Relaxed structures: Zr2VFe3

Films of Zr2VFe3 with (10-10) faces were cut to different thicknesses. Each has the bulk's composition, and bare surfaces. Indices refer to the conventional cell of the ordered crystal (P63/mmc). The in-plane lattice was held at the bulk's, and all atoms relaxed.

The (10-10) surface of Zr2VFe3 (P63/mmc), 4.3 Å film, spin-polarized, relaxed in r2SCAN (doubtful):
12
Lattice="5.0917 0 0 0 8.2153 0 0 0 15.9571" pbc="T T F"
Zr 0 0.41 6.527
Zr 0 3.697 6.527
Fe 2.546 2.054 6.556
Fe 1.208 6.162 7.43
Fe 3.884 6.162 7.43
V 2.546 0 7.979
V 2.546 4.108 7.979
Fe 1.208 2.054 8.527
Fe 3.884 2.054 8.527
Zr 0 4.518 9.43
Fe 2.546 6.162 9.401
Zr 0 7.805 9.43

The (10-10) surface of Zr2VFe3 (P63/mmc), 4.3 Å film, spin-polarized, relaxed in PBEsol (doubtful):
12
Lattice="5.0194 0 0 0 7.7389 0 0 0 15.9571" pbc="T T F"
Zr 0 0.328 6.502
Fe 2.51 1.935 6.527
Zr 0 3.542 6.502
Fe 1.153 5.804 7.476
Fe 3.867 5.804 7.476
V 2.51 0 7.979
V 2.51 3.869 7.979
Fe 1.153 1.935 8.481
Fe 3.867 1.935 8.481
Fe 2.51 5.804 9.43
Zr 0 4.197 9.455
Zr 0 7.411 9.455

The (10-10) surface of Zr2VFe3 (P63/mmc), 8.7 Å film, spin-polarized, relaxed in r2SCAN (doubtful):
24
Lattice="5.0917 0 0 0 8.2153 0 0 0 20.3012" pbc="T T F"
Zr 0 0.478 6.479
Zr 0 3.63 6.479
Fe 2.546 2.054 6.588
Fe 1.212 6.162 7.292
Fe 3.879 6.162 7.292
V 2.546 4.135 7.891
V 2.546 8.188 7.891
Fe 1.228 2.054 8.656
Fe 3.864 2.054 8.656
Zr 0 4.611 9.439
Zr 0 7.712 9.439
Fe 2.546 6.162 9.493
Fe 0 2.054 10.809
Zr 2.546 0.503 10.862
Zr 2.546 3.604 10.862
Fe 1.318 6.162 11.645
Fe 3.774 6.162 11.645
V 0 0.027 12.41
V 0 4.08 12.41
Fe 1.333 2.054 13.01
Fe 3.758 2.054 13.01
Fe 0 6.162 13.713
Zr 2.546 4.585 13.822
Zr 2.546 7.738 13.822

The (10-10) surface of Zr2VFe3 (P63/mmc), 8.7 Å film, spin-polarized, relaxed in PBEsol (doubtful):
24
Lattice="5.0194 0 0 0 7.7389 0 0 0 20.3012" pbc="T T F"
Zr 0 0.341 6.534
Zr 0 3.528 6.534
Fe 2.51 1.935 6.666
Fe 1.216 5.804 7.357
Fe 3.804 5.804 7.357
V 2.51 3.925 7.949
V 2.51 7.683 7.949
Fe 1.206 1.935 8.652
Fe 3.813 1.935 8.652
Zr 0 4.342 9.456
Fe 2.51 5.804 9.541
Zr 0 7.266 9.456
Zr 2.51 0.473 10.846
Fe 0 1.935 10.76
Zr 2.51 3.397 10.846
Fe 1.303 5.804 11.649
Fe 3.716 5.804 11.649
V 0 0.056 12.352
V 0 3.814 12.352
Fe 1.294 1.935 12.944
Fe 3.726 1.935 12.944
Fe 0 5.804 13.636
Zr 2.51 4.21 13.768
Zr 2.51 7.398 13.768

The (10-10) surface of Zr2VFe3 (P63/mmc), 13.0 Å film, spin-polarized, relaxed in r2SCAN (doubtful):
36
Lattice="5.0917 0 0 0 8.2153 0 0 0 24.6454" pbc="T T F"
Zr 0 0.483 6.443
Zr 0 3.625 6.443
Fe 2.546 2.054 6.547
Fe 1.217 6.162 7.268
Fe 3.874 6.162 7.268
V 2.546 4.117 7.856
V 2.546 8.206 7.856
Fe 1.225 2.054 8.633
Fe 3.867 2.054 8.633
Zr 0 4.603 9.385
Fe 2.546 6.162 9.441
Zr 0 7.72 9.385
Zr 2.546 0.513 10.838
Fe 0 2.054 10.8
Zr 2.546 3.594 10.838
Fe 1.294 6.162 11.584
Fe 3.798 6.162 11.584
V 0 0 12.323
V 0 4.108 12.323
Fe 1.294 2.054 13.061
Fe 3.798 2.054 13.061
Zr 2.546 4.621 13.808
Fe 0 6.162 13.846
Zr 2.546 7.702 13.808
Fe 2.546 2.054 15.204
Zr 0 0.495 15.261
Zr 0 3.612 15.261
Fe 1.225 6.162 16.012
Fe 3.867 6.162 16.012
V 2.546 0.009 16.789
V 2.546 4.099 16.789
Fe 1.217 2.054 17.378
Fe 3.874 2.054 17.378
Fe 2.546 6.162 18.098
Zr 0 4.59 18.203
Zr 0 7.733 18.203

The (10-10) surface of Zr2VFe3 (P63/mmc), 13.0 Å film, spin-polarized, relaxed in PBEsol (doubtful):
36
Lattice="5.0194 0 0 0 7.7389 0 0 0 24.6454" pbc="T T F"
Zr 0 0.343 6.527
Zr 0 3.526 6.527
Fe 2.51 1.935 6.675
Fe 1.209 5.804 7.356
Fe 3.811 5.804 7.356
V 2.51 3.916 7.949
V 2.51 7.692 7.949
Fe 1.208 1.935 8.671
Fe 3.812 1.935 8.671
Zr 0 4.33 9.439
Zr 0 7.278 9.439
Fe 2.51 5.804 9.527
Fe 0 1.935 10.818
Zr 2.51 0.484 10.855
Zr 2.51 3.386 10.855
Fe 1.286 5.804 11.613
Fe 3.733 5.804 11.613
V 0 0 12.323
V 0 3.869 12.323
Fe 1.286 1.935 13.033
Fe 3.733 1.935 13.033
Zr 2.51 4.353 13.79
Fe 0 5.804 13.828
Zr 2.51 7.255 13.79
Fe 2.51 1.935 15.118
Zr 0 0.46 15.207
Zr 0 3.409 15.207
Fe 1.208 5.804 15.974
Fe 3.812 5.804 15.974
V 2.51 0.046 16.696
V 2.51 3.823 16.696
Fe 1.209 1.935 17.289
Fe 3.811 1.935 17.289
Fe 2.51 5.804 17.97
Zr 0 4.212 18.118
Zr 0 7.396 18.118
